Relaxed structures: ZnTe

Films of ZnTe with (10-10) faces were cut to different thicknesses. Each has the bulk's composition, and bare surfaces. The in-plane lattice was held at the bulk's, and all atoms relaxed.

The (10-10) surface of ZnTe (P63mc), 3.8 Å film, relaxed in PBE (VASP):
4
Lattice="4.3596 0 0 0 7.1755 0 0 0 14.2551" pbc="T T F"
Te 2.18 4.649 6.187
Zn 0 3.424 6.969
Zn 2.18 7.011 7.286
Te 0 1.061 8.068

The (10-10) surface of ZnTe (P63mc), 7.5 Å film, relaxed in PBE (VASP):
8
Lattice="4.3596 0 0 0 7.1755 0 0 0 18.0203" pbc="T T F"
Te 2.18 4.467 6.251
Zn 2.18 6.866 7.136
Zn 0 3.798 7.619
Te 0 1.013 7.797
Te 0 4.601 10.223
Zn 0 0.211 10.401
Zn 2.18 3.279 10.884
Te 2.18 0.88 11.769

The (10-10) surface of ZnTe (P63mc), 11.3 Å film, relaxed in PBE (VASP):
12
Lattice="4.3596 0 0 0 7.1755 0 0 0 21.7856" pbc="T T F"
Te 2.18 4.428 6.257
Zn 2.18 6.833 7.113
Zn 0 3.766 7.633
Te 0 0.987 7.769
Te 0 4.552 10.217
Zn 0 0.064 10.316
Zn 2.18 3.652 11.47
Te 2.18 0.964 11.569
Te 2.18 4.574 14.017
Zn 2.18 0.179 14.152
Zn 0 3.245 14.673
Te 0 0.84 15.528

The (10-10) surface of ZnTe (P63mc), 15.1 Å film, relaxed in PBE (VASP):
16
Lattice="4.3596 0 0 0 7.1755 0 0 0 25.5508" pbc="T T F"
Te 2.18 4.405 6.259
Zn 2.18 6.812 7.105
Zn 0 3.752 7.64
Te 0 0.969 7.752
Te 0 4.534 10.223
Zn 0 0.042 10.293
Te 2.18 0.957 11.541
Zn 2.18 3.643 11.486
Te 2.18 4.544 14.01
Zn 2.18 0.055 14.065
Te 0 0.946 15.328
Zn 0 3.63 15.258
Te 0 4.557 17.798
Zn 0 0.164 17.911
Zn 2.18 3.224 18.446
Te 2.18 0.817 19.292
